Ga5Al5C6N2 (P3m1)

The starting structure is that of Al5C3N (P6_3mc), with half of the Al replaced by Ga in one ordered arrangement.

Structure relaxed by PBEsol in the program Quantum ESPRESSO. Also run on that structure: the hybrid HSE06@PBE (GPAW). Relaxed separately: the machine-learned potential PET-OMat-S.

Computing times, on virtual CPUs of a shared server
Method | k-points | One run
PBEsol (Quantum ESPRESSO) | 8×8×1 | 2.4 min on 6 CPUs
HSE06@PBE (GPAW) | 5×5×1 | not given
PET-OMat-S | n/a | under 1 s on 1 CPU
One run is the wall time to compute the 18-atom cell from scratch, at fixed geometry with those k-points, plus any analysis of its bands, orbitals and charges, which differs between methods.

The HSE06@PBE k-mesh misses a band edge, which was reached by a step of 0.26 eV along the PBEsol bands. The formation energy's elemental references include diamond-cubic C.

The crystal is trigonal (P3m1). Its primitive cell in POSCAR format:
Ga5Al5C6N2
1.0
1.653 2.8631 0
1.653 -2.8631 0
0 0 -22.2478
C N Al Ga
6 2 5 5
Direct
0 0 0.2478
0.3333 0.6667 0.3665
0 0 0.7449
0 0 0.4988
0.6667 0.3333 0.8705
0 0 0.0081
0.3333 0.6667 0.1309
0.6667 0.3333 0.6283
0 0 0.6555
0.3333 0.6667 0.0475
0 0 0.1586
0.3333 0.6667 0.4514
0 0 0.3479
0.3333 0.6667 0.2611
0.6667 0.3333 0.9574
0.6667 0.3333 0.5419
0 0 0.8514
0.6667 0.3333 0.7574

At 0 K, PET-OMat-S finds no imaginary vibration in a supercell of 72 atoms.

Property | Method and value
Band gap (eV) | PBEsol gives 0.64, HSE06@PBE gives 1.64
Formation energy (eV/atom) | PBEsol gives −0.053, PET-OMat-S gives −0.053
Volume per atom (Å³) | PBEsol gives 11.70, PET-OMat-S gives 11.96
Bulk modulus (GPa) | PET-OMat-S gives 145

In PBEsol the gap is indirect; the valence edge is mainly C p.